Relaxed structures: CuBiOTe

Films of CuBiOTe with (100) faces were cut to different thicknesses. Each has the bulk's composition, and bare surfaces. Indices refer to the conventional cell of the ordered crystal (P4/nmm). The in-plane lattice was held at the bulk's, and all atoms relaxed.

CuBiOTe (P4/nmm), relaxed in PBEsol (VASP):
{"group": "P4/nmm", "origin": 2, "cell": {"a": 4.0, "c": 9.518}, "sites": [["Bi", "2c", 0.25, 0.25, 0.8714], ["Cu", "2b", 0.25, 0.75, 0.5], ["O", "2a", 0.25, 0.75, 0], ["Te", "2c", 0.25, 0.25, 0.3209]]}

The (100) surface of CuBiOTe (P4/nmm), 4.0 Å film, relaxed in PBEsol (VASP):
8
Lattice="4.0001 0 0 0 9.5178 0 0 0 15.0001" pbc="T T F"
Te 0 3.044 6.277
O 2 9.415 6.523
Bi 0 8.227 6.896
Cu 2 4.257 7.17
Cu 0 5.26 7.83
Bi 2 1.291 8.104
O 0 0.102 8.477
Te 2 6.474 8.723

The (100) surface of CuBiOTe (P4/nmm), 6.0 Å film, relaxed in PBEsol (VASP):
12
Lattice="4.0001 0 0 0 9.5178 0 0 0 17.0001" pbc="T T F"
Te 0 3.088 6.273
O 2 0.021 6.624
Bi 0 8.518 6.655
Cu 2 4.362 7.103
O 0 0.113 8.5
Bi 2 1.483 8.5
Cu 0 4.536 8.5
Te 2 6.552 8.5
Cu 2 4.362 9.897
Bi 0 8.518 10.345
O 2 0.021 10.376
Te 0 3.088 10.727

The (100) surface of CuBiOTe (P4/nmm), 8.0 Å film, relaxed in PBEsol (VASP):
16
Lattice="4.0001 0 0 0 9.5178 0 0 0 19.0002" pbc="T T F"
Te 0 3.008 6.417
O 2 9.464 6.555
Bi 0 8.391 6.687
Cu 2 4.259 7.252
Bi 2 1.298 8.317
Te 2 6.519 8.356
O 0 9.494 8.494
Cu 0 4.682 8.639
Cu 2 4.836 10.361
O 2 0.024 10.506
Te 0 2.999 10.644
Bi 0 8.22 10.683
Cu 0 5.259 11.748
Bi 2 1.126 12.313
O 0 0.054 12.445
Te 2 6.509 12.583
